Computed properties of Hg4PbSe2Te3 (R3m)

Hg4PbSe2Te3 was built from Hg4ZnSe2Te3 (R3m; itself made from Hg4ZnTe5 by substitution) by replacing Zn by Pb.

VASP relaxed the cell in r2SCAN, with PBE PAW potentials (Se, Te, Hg, Pb_d), a 450 eV cutoff, Gaussian smearing of 0.02 eV. A copy was also relaxed with PBEsol (VASP), the machine-learned potential MACE-MPA-0 and GAM (VASP).

Computing times, on virtual CPUs of a shared Intel Xeon server
Method | k-points | One run
r2SCAN (VASP) | 7×7×7 | 3.9 min on 16 CPUs
PBEsol (VASP) | 7×7×7 | 3.7 min on 2 CPUs
GAM (VASP) | 7×7×7 | 5.5 min on 2 CPUs
HSE06 (VASP) | 4×4×4 | 37 min on 16 CPUs
MACE-MPA-0 | n/a | under 1 s on 1 CPU
One run is the wall time to compute the 10-atom cell from scratch, at fixed geometry with those k-points, plus any analysis of its bands, orbitals and charges, which differs between methods. Semilocal runs correct the energies, forces and stresses of HSE06 (VASP) for a coarse k-mesh, and a single run's time leaves them out.

A machine-learned potential finds that this structure, once disturbed, distorts and gains at least 24 meV per atom. GAM is a nonseparable gradient functional of the Minnesota family, made for molecules, including those with transition metals.

Property | Method and value
Formation energy (eV/atom) | r2SCAN gives −0.231, PBEsol gives −0.161, MACE-MPA-0 gives −0.220, GAM gives −0.098
Volume per atom (Å³) | r2SCAN gives 35.29, PBEsol gives 34.35, MACE-MPA-0 gives 36.82, GAM gives 38.98

It has no band gap in r2SCAN.

At 0 K, MACE-MPA-0 finds a vibration that is very soft or unstable.

data_Hg4PbSe2Te3
_symmetry_space_group_name_H-M 'R3m'
_symmetry_Int_Tables_number 160
_cell_length_a 4.59
_cell_length_b 4.59
_cell_length_c 58.023
_cell_angle_alpha 90
_cell_angle_beta 90
_cell_angle_gamma 120
loop_
_atom_site_label
_atom_site_fract_x
_atom_site_fract_y
_atom_site_fract_z
Pb1 0 0 0.4041
Se1 0 0 0.1507
Se2 0 0 0.7584
Te1 0 0 0.9467
Te2 0 0 0.5473
Te3 0 0 0.3467
Hg1 0 0 0.996
Hg2 0 0 0.5966
Hg3 0 0 0.1975
Hg4 0 0 0.806